Relaxed structures: C

Sheets with different numbers of (0001) layers were taken from layered C, stacked as in the bulk. Each sheet stands free in vacuum, and its atoms and in-plane lattice relaxed.

A sheet of C (R-3m), 5 layers, relaxed in rev-vdW-DF2 (Quantum ESPRESSO):
10
Lattice="2.4652 0 0 -1.2326 2.1349 0 0 0 26.2599" pbc="T T F"
C 0 0 6.494
C 1.233 0.712 6.495
C 1.233 0.712 9.816
C 0 1.423 9.818
C 0 0 13.131
C 0 1.423 13.129
C 0 0 16.442
C 1.233 0.712 16.444
C 1.233 0.712 19.765
C 0 1.423 19.766
